Trigonal RuCo4NiTi2 from first principles

This crystal was built from RuCo4NiAl2 (R-3m; itself made from Co2NiAl by substitution) by replacing Al by Ti.

Structure relaxed by r2SCAN in the program VASP. Relaxed separately: PBEsol (VASP) and the machine-learned potential PET-OMat-S.

Computing times, on virtual CPUs of a shared AMD EPYC server
Method | k-points | One run
r2SCAN (VASP) | 11×11×11 | 12 min on 16 CPUs
PBEsol (VASP) | 11×11×11 | 3.5 min on 16 CPUs
RPA@PBEsol (VASP) | n/a | 6 h on 16 CPUs
PET-OMat-S | n/a | under 1 s on 1 CPU
One run is the wall time to compute the 8-atom cell from scratch, at fixed geometry with those k-points, plus any analysis of its bands, orbitals and charges, which differs between methods. The RPA's time for a cell covers about twenty starts of its program, on the primitive cell and several k-meshes, which count as one run.

A machine-learned potential finds that this structure, once disturbed, distorts and gains at least 94 meV per atom. r2SCAN tends to overstate a metal's moments. The density of states is a broadened average over interpolated bands, and can be 20% or more from the value at the Fermi level itself. The spins were started parallel, and another order may lie lower.

The crystal is trigonal (R-3m). Its primitive cell in JSON:
{"lattice_angstrom": [[2.0628, 3.5728, 0.0], [-2.0628, 3.5728, 0.0], [0.0, -2.3819, 6.8075]], "species": ["Ti", "Ti", "Co", "Co", "Co", "Co", "Ni", "Ru"], "fractional": [[0.2444, 0.2444, 0.7333], [0.7556, 0.7556, 0.2667], [0.6254, 0.6254, 0.8762], [0.3746, 0.3746, 0.1238], [0.1218, 0.1218, 0.3654], [0.8782, 0.8782, 0.6346], [0.5, 0.5, 0.5], [0.0, 0.0, 0.0]]}

At 0 K, PET-OMat-S finds it unstable, with imaginary vibration in a supercell of 32 atoms (down to 59i cm⁻¹). The RPA's numerical error is about 5 meV per atom in a crystal with a clear gap and 15 in one without (40 in a magnetic metal), or at times three times that, so it doesn't resolve smaller differences. Its formation energies count from magnetic elements whose own energies can be 0.1 to 0.2 eV per atom off. In RPA@PBEsol (VASP), at the r2SCAN geometry and so with some strain energy, this crystal's formation energy from the elements is −0.095 eV/atom.

Formation energy (eV/atom): PBEsol gives −0.138, PET-OMat-S gives −0.138
Spin moment per atom (μB): PBEsol gives 0.58
Volume per atom (Å³): PBEsol gives 11.92, PET-OMat-S gives 12.46
Bulk modulus (GPa): PET-OMat-S gives 176
Density of states at E_F (states/eV per atom): PBEsol gives 1.01